Computed properties of CaHfPt2 (P4/mmm)

This crystal was built from CaHfNi2 (P4/mmm) by replacing Ni by Pt.

Method
Structure relaxed by r2SCAN in our DFT code. Relaxed separately: the hybrid HSE06 (our DFT code).

Computing times, on virtual CPUs of a shared AMD EPYC server
Method | k-points | One run
r2SCAN (our DFT code) | 11×11×5 | 28 s on 1 CPU
r2SCAN+rVV10 (our DFT code) | 11×11×5 | 18 s on 1 CPU
mBEEF (VASP) | 11×11×5 | not given
HSE06 (our DFT code) | 9×9×4 | 51 s on 2 CPUs
One run is the wall time to compute the 4-atom cell from scratch, at fixed geometry with those k-points, plus any analysis of its bands, orbitals and charges, which differs between methods.

The plasma energy is the unscreened one, from the bands' slopes on the Fermi surface, which was sampled on a fine grid of its own, and not on the k-mesh. It is not the plasmon's energy, which is shifted by transitions between bands. Among metals that have been measured, Drude fits to optical data mostly come within 10% of such values for simple and noble metals. They are up to about 40% lower for transition metals and their compounds, and lower still for strongly correlated ones. The mean over directions is a root mean square. Spin-orbit coupling can matter with Hf and Pt: in tests on metals with 5d elements, it lowered the plasma energy by 5% typically and 17% at most. The resistivity is only the part that phonons cause in a perfect, ordered crystal, by the Boltzmann equation with harmonic phonons and no thermal expansion. In tests, half of 74 compounds measured 1.1 to 2 times r2SCAN's value, or 1.2 to 2.1 times PBEsol's, in part from their defects. A quarter measured more, carbides often several times as much, and a few about a third less than was computed. Spin-orbit coupling is left out, and can matter with Hf or Pt: in tests with Ta, W, Re, Ir and Pt, leaving it out put the resistivity 4 to 36% low. The mean over directions is the inverse of the mean conductivity, and is near a polycrystal's value. HSE06 tends to make a metal's bands too wide and its moments too large, so a GGA is often nearer to measurement.

Structure
The crystal is tetragonal (P4/mmm). Its primitive cell in POSCAR format:
CaHfPt2
1.0
3.3334 0 0
0 3.3334 0
0 0 7.1906
Ca Pt Hf
1 2 1
Direct
0 0 0
0.5 0.5 0.2934
0.5 0.5 0.7066
0 0 0.5

Properties
Property | Method and value
Formation energy (eV/atom) | r2SCAN gives −1.089, HSE06 gives −1.102
Volume per atom (Å³) | r2SCAN gives 19.98, HSE06 gives 20.24
Resistivity from phonons at 300 K (mean over directions), in μΩ cm | r2SCAN gives 14.3
Drude plasma energy (mean over directions), in eV | r2SCAN gives 5.50

It has no band gap in r2SCAN. It has none in HSE06 either.

Stability
At 0 K, r2SCAN finds no imaginary vibration in a supercell of 128 atoms.